Relaxed structures: FePd5Sb

In FePd5Sb, one Fe atom in 4 was replaced by Co or Os. All runs used one cell of 28 atoms, in which the atoms and the lattice relaxed.

Co substituting for Fe in FePd5Sb (P4/mmm), 1 in 4, spin-polarized, relaxed in PBEsol:
{"group": "I4/mmm", "cell": {"a": 5.525, "c": 29.313}, "sites": [["Co", "2a", 0, 0, 0], ["Fe", "2b", 0, 0, 0.5], ["Fe", "4e", 0, 0, 0.2501], ["Pd", "4c", 0, 0.5, 0], ["Pd", "4d", 0, 0.5, 0.25], ["Pd", "16m", 0.2496, 0.2496, 0.0635], ["Pd", "16m", 0.2499, 0.2499, 0.1863], ["Sb", "8g", 0, 0.5, 0.1248]]}

Os substituting for Fe in FePd5Sb (P4/mmm), 1 in 4, spin-polarized, relaxed in PBEsol:
{"group": "I4/mmm", "cell": {"a": 5.509, "c": 29.666}, "sites": [["Fe", "2b", 0, 0, 0.5], ["Fe", "4e", 0, 0, 0.25], ["Os", "2a", 0, 0, 0], ["Pd", "4c", 0, 0.5, 0], ["Pd", "4d", 0, 0.5, 0.25], ["Pd", "16m", 0.2498, 0.2498, 0.0643], ["Pd", "16m", 0.2498, 0.2498, 0.1867], ["Sb", "8g", 0, 0.5, 0.1257]]}
